Relaxed structures: Cs3MoO3F3

In Cs3MoO3F3, one O atom in 9 was replaced by P, S or Cl. All runs used one cell of 30 atoms, in which the atoms and the lattice relaxed.

P substituting for O in Cs3MoO3F3 (R3), 1 in 9, spin-polarized, relaxed in HSE06:
30
Lattice="3.4308 6.0355 -0.1954 3.2669 -5.9363 0.0705 0.3005 0.37 -17.2322" pbc="T T T"
F 2.096 2.726 -17.213
F 4.77 3.007 -17.182
F 3.634 0.616 -16.96
Cs 6.765 0.432 -16.928
Mo 3.462 2.282 -15.665
O 3.296 3.922 -15.092
O 2.177 1.468 -14.811
O 4.88 1.733 -14.807
Cs 3.468 -1.818 -14.242
Cs 6.854 0.292 -13.066
F 4.693 -0.875 -11.603
F 2.09 -1.293 -11.487
Cs 3.575 2.288 -11.524
F 3.748 -3.325 -11.388
Mo 3.557 -1.718 -10.025
O 3.375 -0.105 -9.381
O 5.04 -2.253 -9.282
O 2.338 -2.616 -9.16
Cs 0.258 0.162 -8.907
Cs 3.676 2.308 -7.365
F 0.988 1.363 -6.381
F 3.61 5.019 -6.311
Cs 3.779 -1.68 -5.999
F 5.191 0.948 -5.396
Mo 0.405 0.409 -4.593
O 1.885 -0.337 -4.122
O 3.798 -3.949 -3.812
P 5.901 -0.743 -3.125
Cs 3.305 1.763 -2.561
Cs 3.049 -2.14 -1.498

P substituting for O in Cs3MoO3F3 (R3), 1 in 9, spin-polarized, relaxed in PBEsol:
30
Lattice="3.463 6.0406 -0.1812 3.1813 -5.8744 0.104 0.1875 0.4121 -16.6742" pbc="T T T"
F 4.751 3.112 -16.612
Cs 6.641 0.633 -16.422
F 3.652 0.722 -16.378
Mo 3.356 2.412 -15.158
O 3.12 4.088 -14.666
O 2.027 1.596 -14.332
O 4.752 1.924 -14.199
Cs 3.332 -1.737 -13.739
Cs 6.701 0.412 -12.589
F 4.478 -0.671 -11.212
F 3.705 -3.18 -11.062
F 1.912 -1.285 -11.095
Cs 3.492 2.32 -11.117
Mo 3.409 -1.639 -9.659
O 3.133 -0.037 -8.973
O 4.942 -2.102 -8.92
O 2.243 -2.643 -8.796
Cs 0.119 0.187 -8.504
Cs 3.544 2.362 -7.069
F 1.046 1.421 -6.05
F 4.08 4.977 -6.1
Cs 3.44 -1.678 -5.798
F 5.206 0.662 -5.568
Mo 0.327 0.354 -4.397
O 1.854 -0.155 -3.715
O 3.167 -3.964 -3.56
P 5.746 -0.972 -3.15
Cs 3.613 1.755 -2.518
Cs 3.032 -1.997 -1.368
F 1.899 2.333 -0.12

P substituting for O in Cs3MoO3F3 (R3), 1 in 9, spin-polarized, relaxed in r2SCAN:
30
Lattice="3.3867 5.99 -0.1862 3.2271 -5.8929 0.0641 0.2911 0.346 -17.1739" pbc="T T T"
F 2.061 2.757 -17.139
F 4.741 2.959 -17.105
Cs 6.697 0.397 -16.863
F 3.531 0.591 -16.914
Mo 3.413 2.252 -15.601
O 3.295 3.9 -14.999
O 2.098 1.458 -14.743
O 4.825 1.646 -14.747
Cs 3.401 -1.796 -14.244
Cs 6.762 0.274 -13.016
F 4.705 -1 -11.554
F 2.09 -1.253 -11.455
Cs 3.524 2.277 -11.49
F 3.613 -3.372 -11.292
Mo 3.508 -1.728 -9.969
O 3.409 -0.079 -9.353
O 4.966 -2.332 -9.196
O 2.223 -2.548 -9.091
Cs 0.234 0.149 -8.945
Cs 3.633 2.256 -7.293
F 0.882 1.363 -6.416
F 3.519 4.983 -6.311
Cs 3.738 -1.661 -6.056
F 5.068 0.941 -5.266
Mo 0.418 0.406 -4.598
O 1.923 -0.348 -4.162
O 3.812 -3.888 -3.834
P 5.883 -0.756 -3.092
Cs 3.29 1.714 -2.539
Cs 2.981 -2.121 -1.557

S substituting for O in Cs3MoO3F3 (R3), 1 in 9, relaxed in HSE06:
30
Lattice="3.5005 5.9998 -0.1479 3.306 -5.8874 0.0298 0.288 0.2479 -16.9496" pbc="T T T"
F 2.109 2.616 -16.96
F 4.75 3.069 -16.897
F 3.779 0.602 -16.777
Cs 6.837 0.311 -16.74
Mo 3.486 2.195 -15.416
O 3.228 3.798 -14.778
O 2.244 1.27 -14.613
O 4.93 1.686 -14.579
Cs 3.477 -1.816 -14.034
Cs 6.924 0.249 -12.811
F 4.609 -0.74 -11.432
Cs 3.598 2.186 -11.363
F 3.907 -3.272 -11.32
F 2.061 -1.417 -11.318
Mo 3.574 -1.762 -9.885
O 5.106 -2.19 -9.168
O 3.251 -0.2 -9.176
O 2.453 -2.802 -9.044
Cs 0.227 0.126 -8.524
Cs 3.698 2.218 -7.305
F 1.388 1.15 -6.017
F 3.994 4.717 -5.96
Cs 3.655 -1.751 -5.866
F 5.656 0.787 -5.83
Mo 0.388 0.248 -4.396
O 1.904 -0.325 -3.804
O 3.615 -4.062 -3.682
S 5.765 -0.764 -3.18
Cs 3.39 1.875 -2.572
Cs 3.075 -2.028 -1.453

S substituting for O in Cs3MoO3F3 (R3), 1 in 9, relaxed in PBEsol:
30
Lattice="3.4425 5.9413 -0.1554 3.2284 -5.8166 0.0332 0.2967 0.2645 -16.7102" pbc="T T T"
F 2.067 2.625 -16.771
F 4.724 3.008 -16.678
Cs 6.693 0.417 -16.494
F 3.677 0.59 -16.506
Mo 3.41 2.223 -15.203
O 3.174 3.87 -14.62
O 2.122 1.349 -14.374
O 4.844 1.709 -14.316
Cs 3.402 -1.798 -13.859
Cs 6.792 0.262 -12.636
F 4.511 -0.718 -11.309
F 3.843 -3.244 -11.168
F 1.989 -1.423 -11.16
Cs 3.552 2.163 -11.205
Mo 3.513 -1.734 -9.748
O 5.074 -2.148 -9.039
O 3.188 -0.15 -9.042
O 2.399 -2.785 -8.874
Cs 0.226 0.115 -8.418
Cs 3.643 2.198 -7.219
F 1.354 1.162 -5.966
F 3.943 4.661 -5.901
Cs 3.621 -1.732 -5.79
F 5.508 0.766 -5.728
Mo 0.404 0.243 -4.328
O 1.958 -0.328 -3.768
O 3.569 -3.974 -3.601
S 5.685 -0.763 -3.084
Cs 3.337 1.85 -2.545
Cs 2.971 -1.971 -1.467

S substituting for O in Cs3MoO3F3 (R3), 1 in 9, relaxed in r2SCAN:
30
Lattice="3.4733 5.9778 -0.1462 3.268 -5.8586 0.0277 0.2885 0.2434 -16.8356" pbc="T T T"
F 2.092 2.652 -16.853
F 4.75 3.019 -16.772
Cs 6.773 0.353 -16.62
F 3.693 0.585 -16.645
Mo 3.444 2.201 -15.298
O 3.228 3.83 -14.671
O 2.16 1.312 -14.486
O 4.879 1.653 -14.443
Cs 3.422 -1.801 -13.978
Cs 6.856 0.254 -12.716
F 4.576 -0.763 -11.371
Cs 3.572 2.179 -11.302
F 3.842 -3.275 -11.237
F 2.03 -1.403 -11.242
Mo 3.539 -1.754 -9.813
O 5.077 -2.207 -9.092
O 3.245 -0.166 -9.111
O 2.391 -2.775 -8.954
Cs 0.215 0.118 -8.502
Cs 3.671 2.202 -7.251
F 1.366 1.149 -6.004
Cs 3.638 -1.758 -5.88
F 3.962 4.696 -5.946
F 5.585 0.782 -5.769
Mo 0.405 0.235 -4.365
O 1.952 -0.346 -3.811
O 3.613 -4.031 -3.639
S 5.741 -0.784 -3.131
Cs 3.385 1.846 -2.561
Cs 3.007 -2.006 -1.471

Cl substituting for O in Cs3MoO3F3 (R3), 1 in 9, spin-polarized, relaxed in HSE06:
30
Lattice="3.5183 6.0353 -0.15 3.3091 -5.9139 0.0506 0.2412 0.2823 -16.8624" pbc="T T T"
F 2.099 2.606 -16.87
F 4.7 3.199 -16.814
F 3.868 0.674 -16.745
Cs 6.887 0.306 -16.646
Mo 3.499 2.221 -15.346
O 3.182 3.796 -14.664
O 2.305 1.222 -14.555
O 4.973 1.754 -14.538
Cs 3.461 -1.8 -13.947
Cs 6.925 0.286 -12.729
F 4.571 -0.685 -11.378
F 3.899 -3.235 -11.279
Cs 3.587 2.235 -11.321
F 2.029 -1.396 -11.23
Mo 3.571 -1.734 -9.823
O 5.123 -2.147 -9.141
O 3.236 -0.184 -9.095
O 2.481 -2.801 -8.975
Cs 0.203 0.15 -8.468
Cs 3.715 2.29 -7.268
F 4.112 4.795 -5.985
F 5.546 0.616 -5.874
Cs 3.558 -1.686 -5.767
F 1.392 1.41 -5.821
Mo 0.36 0.357 -4.456
O 1.799 -0.26 -3.681
O 3.089 -4.11 -3.625
Cl 5.759 -0.931 -3.065
Cs 3.558 1.817 -2.601
Cs 3.095 -2.063 -1.408

Cl substituting for O in Cs3MoO3F3 (R3), 1 in 9, spin-polarized, relaxed in PBEsol:
30
Lattice="3.472 5.9551 -0.1447 3.2552 -5.8293 0.045 0.2431 0.268 -16.5781" pbc="T T T"
F 2.053 2.561 -16.61
F 3.83 0.655 -16.474
F 4.638 3.178 -16.544
Cs 6.791 0.314 -16.354
Mo 3.444 2.196 -15.088
O 3.113 3.788 -14.404
O 2.244 1.182 -14.283
O 4.936 1.738 -14.265
Cs 3.397 -1.783 -13.735
Cs 6.826 0.278 -12.513
F 4.492 -0.662 -11.224
F 3.869 -3.209 -11.103
F 1.978 -1.417 -11.057
Cs 3.547 2.196 -11.134
Mo 3.526 -1.713 -9.662
O 5.103 -2.104 -8.98
O 3.172 -0.144 -8.939
O 2.443 -2.796 -8.788
Cs 0.208 0.139 -8.322
Cs 3.668 2.246 -7.166
F 4.065 4.698 -5.883
F 5.449 0.591 -5.782
Cs 3.51 -1.682 -5.675
F 1.389 1.381 -5.739
Mo 0.354 0.332 -4.368
O 3.031 -4.023 -3.552
O 1.812 -0.286 -3.588
Cl 5.667 -0.915 -2.992
Cs 3.525 1.799 -2.579
Cs 3.035 -2.016 -1.394

Cl substituting for O in Cs3MoO3F3 (R3), 1 in 9, spin-polarized, relaxed in r2SCAN:
30
Lattice="3.5015 6.0097 -0.1461 3.2808 -5.8818 0.0435 0.2504 0.2684 -16.693" pbc="T T T"
F 2.093 2.619 -16.715
F 3.816 0.65 -16.562
F 4.704 3.151 -16.643
Cs 6.844 0.339 -16.495
Mo 3.472 2.218 -15.18
O 3.184 3.819 -14.509
O 2.242 1.244 -14.38
O 4.944 1.722 -14.352
Cs 3.427 -1.792 -13.85
Cs 6.889 0.284 -12.598
F 4.557 -0.704 -11.288
F 3.867 -3.239 -11.161
Cs 3.584 2.22 -11.23
F 2.018 -1.393 -11.124
Mo 3.559 -1.726 -9.721
O 5.12 -2.154 -9.034
O 3.243 -0.151 -9.004
O 2.448 -2.779 -8.851
Cs 0.213 0.148 -8.41
Cs 3.704 2.27 -7.2
F 4.091 4.755 -5.936
Cs 3.551 -1.696 -5.762
F 5.515 0.614 -5.818
F 1.413 1.377 -5.768
Mo 0.37 0.33 -4.4
O 3.085 -4.083 -3.572
O 1.817 -0.313 -3.628
Cl 5.703 -0.939 -3.032
Cs 3.546 1.806 -2.607
Cs 3.044 -2.036 -1.399
